Relaxed structures: Hf4Se3S5

Biaxial strain was applied to a sheet of Hf4Se3S5 in its plane. Positive strain is tensile. Only the atoms relaxed in the strained cells.

A sheet of Hf4Se3S5, -2.4% biaxial strain in its plane, relaxed in PBEsol (GPAW):
12
Lattice="7.0996 0.0011 0 -3.5488 6.149 0 0 0 16.069" pbc="T T F"
Se 1.777 1.024 6.39
Se 3.548 4.101 6.392
S 5.321 1.018 6.588
S 0.005 4.107 6.588
Hf 0.003 6.149 8.048
Hf 0 0.011 8.056
Hf -1.767 3.07 8.052
Hf 1.766 3.069 8.056
S 0.004 2.048 9.513
S 3.548 2.058 9.51
S -1.781 5.122 9.51
Se 1.781 5.122 9.711

A sheet of Hf4Se3S5, -1.2% biaxial strain in its plane, relaxed in PBEsol (GPAW):
12
Lattice="7.1869 0.0011 0 -3.5925 6.2246 0 0 0 16.069" pbc="T T F"
Se 1.799 1.037 6.408
Se 3.591 4.152 6.412
S 5.387 1.031 6.608
S 0.005 4.157 6.608
Hf 3.594 0 8.047
Hf 0 0.012 8.056
Hf -1.788 3.107 8.054
Hf 1.787 3.107 8.056
S 0.005 2.073 9.495
S 3.591 2.082 9.49
S -1.803 5.187 9.49
Se 1.803 5.185 9.691

A sheet of Hf4Se3S5, +1.2% biaxial strain in its plane, relaxed in PBEsol (GPAW):
12
Lattice="7.3615 0.0012 0 -3.6797 6.3758 0 0 0 16.069" pbc="T T F"
Se 1.843 1.062 6.444
Se 3.678 4.254 6.452
S 5.518 1.056 6.649
S 0.006 4.258 6.649
Hf 3.681 0 8.048
Hf 0 0.014 8.056
Hf -1.829 3.182 8.055
Hf 1.829 3.181 8.056
S 3.677 2.133 9.448
S -1.848 5.314 9.448
S 0.006 2.122 9.457
Se 1.849 5.31 9.653

A sheet of Hf4Se3S5, +2.4% biaxial strain in its plane, relaxed in PBEsol (GPAW):
12
Lattice="7.4487 0.0012 0 -3.7234 6.4514 0 0 0 16.069" pbc="T T F"
Se 1.865 1.074 6.463
Se 3.721 4.304 6.472
S 5.583 1.068 6.67
S 0.006 4.309 6.67
Hf 3.725 0 8.049
Hf 0 0.015 8.056
Hf -1.851 3.219 8.055
Hf 1.85 3.219 8.056
S 0.006 2.147 9.436
S 3.72 2.159 9.426
S -1.87 5.377 9.426
Se 1.871 5.372 9.634
